MgPb2Hg2S5 (Imm2)

The starting structure is that of PbS (Fm-3m), with 1/5 of the Pb replaced by Mg and 2/5 of the Pb replaced by Hg in one ordered arrangement.

VASP relaxed the cell in PBEsol, with PBE PAW potentials (Mg, S, Hg, Pb_d), a 450 eV cutoff, Gaussian smearing of 0.1 eV. A copy was also relaxed with the machine-learned potential SevenNet-l3i5.

Computing times, on virtual CPUs of a shared server
Method | k-points | One run
PBEsol (VASP) | 8×8×8 | 2.6 min on 4 CPUs
revTPSS (VASP) | 8×8×8 | 4.5 min on 8 CPUs
SevenNet-l3i5 | n/a | under 1 s on 1 CPU
One run is the wall time to compute the 10-atom cell from scratch, at fixed geometry with those k-points, plus any analysis of its bands, orbitals and charges, which differs between methods.

A machine-learned potential finds that this structure, once disturbed, distorts and gains at least 57 meV per atom. The density of states is a broadened average over interpolated bands, and can be 20% or more from the value at the Fermi level itself. The formation energy's elemental references include the S8 molecule.

data_MgPb2Hg2S5
_symmetry_space_group_name_H-M 'Imm2'
_symmetry_Int_Tables_number 44
_cell_length_a 3.928
_cell_length_b 5.633
_cell_length_c 19.834
_cell_angle_alpha 90
_cell_angle_beta 90
_cell_angle_gamma 90
loop_
_atom_site_label
_atom_site_fract_x
_atom_site_fract_y
_atom_site_fract_z
Mg1 0 0 0.4004
S1 0.5 0 0.4909
S2 0 0.5 0.3926
S3 0.5 0 0.3146
S4 0 0.5 0.2016
S5 0.5 0 0.1012
Hg1 0 0 0.7979
Hg2 0 0 0.5996
Pb1 0 0 0.9954
Pb2 0 0 0.2057

Formation energy (eV/atom): PBEsol gives −0.487, SevenNet-l3i5 gives −0.446
Volume per atom (Å³): PBEsol gives 21.94, SevenNet-l3i5 gives 23.26
Density of states at E_F (states/eV per atom): PBEsol gives 0.18

It has no band gap in PBEsol. Local-orbital WC in the program SIESTA disagrees on the formation energy, giving −0.634 eV/atom.

At 0 K, SevenNet-l3i5 finds it unstable, with imaginary vibration at the zone centre (down to 93i cm⁻¹).